Au3AgZn2 (P4/mmm)

Au3AgZn2 was modelled from Au3AgCu2 (P4/mmm) by replacing Cu by Zn.

The geometry is from r2SCAN (our DFT code, 500 eV cutoff) under symmetry constraints. Values from the hybrid HSE06 (our DFT code), PBEsol (our DFT code) and the machine-learned potential MACE-MPA-0 follow a separate relaxation.

Computing times, on virtual CPUs of a shared AMD EPYC server
Method | k-points | One run
r2SCAN (our DFT code) | 13×13×3 | 35 s on 1 CPU
r2SCAN (VASP) | 13×13×3 | not given
PBEsol (our DFT code) | 13×13×3 | 28 s on 1 CPU
HLE17 (VASP) | 13×13×3 | not given
r2SCAN+rVV10 (our DFT code) | 13×13×3 | 25 s on 1 CPU
HSE06 (our DFT code) | 11×11×3 | 35 s on 6 CPUs
MACE-MPA-0 | n/a | under 1 s on 1 CPU
One run is the wall time to compute the 6-atom cell from scratch, at fixed geometry with those k-points, plus any analysis of its bands, orbitals and charges, which differs between methods.

HSE06 tends to make a metal's bands too wide and its moments too large, so a GGA is often nearer to measurement. The density of states is a broadened average over interpolated bands, and can be 20% or more from the value at the Fermi level itself.

data_Au3AgZn2
_symmetry_space_group_name_H-M 'P4/mmm'
_symmetry_Int_Tables_number 123
_cell_length_a 3.045
_cell_length_b 3.045
_cell_length_c 10.497
_cell_angle_alpha 90
_cell_angle_beta 90
_cell_angle_gamma 90
loop_
_atom_site_label
_atom_site_fract_x
_atom_site_fract_y
_atom_site_fract_z
Zn1 0 0 0.3397
Ag1 0 0 0
Au1 0.5 0.5 0.5
Au2 0.5 0.5 0.1861

Property | r2SCAN | HSE06 | PBEsol | MACE-MPA-0
Formation energy (eV/atom) | −0.181 | −0.197 | −0.177 | −0.166
Volume per atom (Å³) | 16.22 | 16.48 | 15.81 | 16.82
Bulk modulus (GPa) | n/a | n/a | 142 | 106
Density of states at E_F (states/eV per atom) | 0.25 | 0.22 | 0.26 | n/a
Highest phonon at Γ (cm⁻¹) | 169 | 154 | 176 | 151

It has no band gap in r2SCAN. It has none in HSE06 either.

At 0 K, r2SCAN finds no imaginary vibration at the zone centre, though HSE06 finds it unstable against strain.